Tetragonal BaAu4Bi4 from first principles

This crystal was modelled from CaAu4Bi4 (I4/m) by replacing Ca by Ba.

Our DFT code relaxed the cell in PBEsol, with our DFT code's soft PAW datasets, plane waves to 420 eV, Gaussian smearing of 0.1 eV. A copy was also relaxed with the hybrid HSE06 (our DFT code) and the machine-learned potential PET-OMat-S.

Computing times, on virtual CPUs of a shared AMD EPYC server
Method | k-points | One run
PBEsol (our DFT code) | 7×7×7 | 69 s on 1 CPU
rMS-RPBEl (VASP) | 7×7×7 | not given
r2SCAN (our DFT code) | 7×7×7 | 61 s on 1 CPU
HSE06 (our DFT code) | 7×7×7 | 43 s on 16 CPUs
HSEsol (our DFT code) | 7×7×7 | 49 s on 16 CPUs
PET-OMat-S | n/a | under 1 s on 1 CPU
One run is the wall time to compute the 9-atom cell from scratch, at fixed geometry with those k-points, plus any analysis of its bands, orbitals and charges, which differs between methods.

A machine-learned potential finds that this structure, once disturbed, distorts and gains at least 33 meV per atom. HSE06 tends to make a metal's bands too wide and its moments too large, so a GGA is often nearer to measurement. The density of states is a broadened average over interpolated bands, and can be 20% or more from the value at the Fermi level itself.

The crystal is tetragonal (I4/m). Its primitive cell in extended XYZ format, in Å:
9
Lattice="-4.8616 4.8616 2.5886 4.8616 -4.8616 2.5886 4.8616 4.8616 -2.5886" pbc="T T T"
Ba 0 0 0
Au 4.058 2.928 0
Au 0.803 1.934 2.589
Au 2.928 5.665 0
Au 1.934 -0.803 2.589
Bi 6.316 1.286 0
Bi -1.454 3.576 2.589
Bi 1.286 3.407 0
Bi 3.576 1.454 2.589

At 0 K, PBEsol finds no imaginary vibration at the zone centre, though r2SCAN in our DFT code finds it unstable against strain.

Property | Method and value
Formation energy (eV/atom) | PBEsol gives −0.241, HSE06 gives −0.243, PET-OMat-S gives −0.239
Volume per atom (Å³) | PBEsol gives 27.19, HSE06 gives 28.59, PET-OMat-S gives 29.98
Bulk modulus (GPa) | PBEsol gives 49
Density of states at E_F (states/eV per atom) | PBEsol gives 0.37, HSE06 gives 0.32
Shear modulus (GPa) | PBEsol gives 8
Debye temperature from elasticity (K) | PBEsol gives 93

It has no band gap in PBEsol. It has none in HSE06 or HSEsol either. With 10×10×10 k-points in place of 7×7×7, PBEsol gives a density of states at E_F of 0.40 states/eV per atom.